Computed properties of Co11Pb4Si (Pm-3m)

Co11Pb4Si was derived from Fe11Si5 (Pm-3m) by replacing Fe by Co, then replacing 80% of the Si by Pb in an ordered pattern.

The geometry is from PBEsol (VASP, 450 eV cutoff) under symmetry constraints. Values from r2SCAN (our DFT code) follow a separate relaxation.

Computing times, on virtual CPUs of a shared AMD EPYC server
Method | k-points | One run
PBEsol (VASP) | 6×6×6 | not given
r2SCAN (our DFT code) | 6×6×6 | 98 s on 6 CPUs
PBEsol+DMFT (w2dynamics) | 6×6×6 | not given
One run is the wall time to compute the 16-atom cell from scratch, at fixed geometry with those k-points, plus any analysis of its bands, orbitals and charges, which differs between methods. DMFT's k-points and times are for primitive cells, which can have fewer atoms, and one run covers its bands and all the iterations of its loop.

A machine-learned potential finds that this structure, once disturbed, distorts and gains at least 117 meV per atom. The orbital moments come from the runs for the magnetic anisotropy, which add spin-orbit coupling to each method's collinear density on a finer k-mesh than the one listed (in the first method, 8×8×8), with the spins along a cube axis. The element is Co. Such a moment is a mean over its atoms, is positive along an atom's spin, and counts only what lies near the atom, in a way that differs between programs. In tests, PBEsol's were about right for Ni, but 25 to 40% below the measured ones for Fe and Co. The spins were started parallel, and another order may lie lower.

The crystal is cubic (Pm-3m). Its primitive cell in extended XYZ format, in Å:
16
Lattice="5.9721 0 0 0 5.9721 0 0 0 5.9721" pbc="T T T"
Si 0 0 0
Pb 2.986 2.986 2.986
Pb 2.986 0 0
Pb 0 2.986 0
Pb 0 0 2.986
Co 0 2.986 2.986
Co 2.986 0 2.986
Co 2.986 2.986 0
Co 1.452 1.452 1.452
Co 4.52 4.52 4.52
Co 4.52 1.452 1.452
Co 1.452 4.52 4.52
Co 4.52 4.52 1.452
Co 1.452 1.452 4.52
Co 1.452 4.52 1.452
Co 4.52 1.452 4.52

Formation energy (eV/atom): PBEsol gives 0.395
Spin moment per atom (μB): PBEsol gives 0.79, r2SCAN gives 1.02
Volume per atom (Å³): PBEsol gives 13.31
Orbital moment of the most magnetic element (μB): PBEsol gives 0.086

It has no band gap in PBEsol, and the states at the Fermi level are mainly Co d. Dynamical mean-field theory (PBEsol+DMFT in w2dynamics; U = 7.3 eV and J = 0.88 eV on Co d) describes the paramagnet at 600 K. Such results depend on U and J. The paramagnet is a metal whose quasiparticles are damped, so its mass enhancement is rough. It has a mass enhancement of 2.1 and unscreened d moments of up to 1.8 μB.

At 0 K, PBEsol in our DFT code finds it unstable, with imaginary vibration at the zone centre (down to 29i cm⁻¹). In PBEsol it is unstable against its elements.